CdTaN2 (P4/mmm)

This crystal was derived from MgTaN2 (P4/mmm) by replacing Mg by Cd.

We optimised the atoms and lattice with plane-wave r2SCAN in our DFT code, keeping the symmetry. For comparison we relaxed it with PBEsol (our DFT code).

Computing times, on virtual CPUs of a shared AMD EPYC server
Method | k-points | One run
r2SCAN (our DFT code) | 13×13×9 | 34 s on 1 CPU
r2SCAN (VASP) | 13×13×9 | not given
PBEsol (our DFT code) | 13×13×9 | 18 s on 1 CPU
TPSS (VASP) | 13×13×9 | not given
rMS-RPBEl (VASP) | 13×13×9 | not given
HSE06 (our DFT code) | 11×11×7 | 25 s on 4 CPUs
RPA@r2SCAN (VASP) | n/a | not given
One run is the wall time to compute the 4-atom cell from scratch, at fixed geometry with those k-points, plus any analysis of its bands, orbitals and charges, which differs between methods. The RPA's time for a cell covers about twenty starts of its program, on the primitive cell and several k-meshes, which count as one run.

A machine-learned potential finds that this structure, once disturbed, distorts and gains at least 289 meV per atom. The plasma energy is the unscreened one, from the bands' slopes on the Fermi surface, which was sampled on a fine grid of its own, and not on the k-mesh. It is not the plasmon's energy, which is shifted by transitions between bands. Among metals that have been measured, Drude fits to optical data mostly come within 10% of such values for simple and noble metals. They are up to about 40% lower for transition metals and their compounds, and lower still for strongly correlated ones. The mean over directions is a root mean square. Spin-orbit coupling can matter with Ta: in tests on metals with 5d elements, it lowered the plasma energy by 5% typically and 17% at most. The product ρλ of resistivity and mean free path follows from the Fermi surface alone, which was sampled on a fine grid of its own, and not on the k-mesh. It assumes one mean free path λ for all electrons, and gives neither ρ nor λ by itself. The smaller it is, the less resistivity a thin film's or wire's surfaces add. As a guide to real films it is rough: among metals that have been measured, fits to resistivity against thickness match it for some, and are larger for most, at times tenfold. The mean over directions is a harmonic one. Spin-orbit coupling can matter with Ta: in tests on W and Pt, it raised ρλ by 10 to 25%.

Formation energy (eV/atom): r2SCAN gives −0.144, PBEsol gives −0.117
Volume per atom (Å³): r2SCAN gives 11.69, PBEsol gives 11.51
Drude plasma energy (mean over directions), in eV: r2SCAN gives 5.53, PBEsol gives 5.56
Resistivity times mean free path, ρλ (mean over directions), in 10⁻¹⁶ Ω m²: r2SCAN gives 12.5, PBEsol gives 12.2

It has no band gap in r2SCAN, and the states at the Fermi level are mainly Ta d. It has none in HSE06 either. rMS-RPBEl in the program VASP disagrees on the formation energy, giving 0.231 eV/atom. Local-orbital PBEsol in the program SIESTA disagrees on the formation energy, giving −0.424 eV/atom.

At 0 K, PBEsol finds it unstable, with imaginary vibration at the zone centre (down to 367i cm⁻¹). The RPA's numerical error is about 5 meV per atom in a crystal with a clear gap and 15 in one without, or at times three times that, so it doesn't resolve smaller differences. In RPA@r2SCAN (VASP), at the r2SCAN geometry, this crystal's formation energy from the elements is −0.080 eV/atom.

The crystal is tetragonal, P4/mmm (No. 123), with a = 3.212 Å, c = 4.530 Å. Its sites are N 1b (0, 0, 1/2), 1c (1/2, 1/2, 0); Cd 1a (0, 0, 0); Ta 1d (1/2, 1/2, 1/2).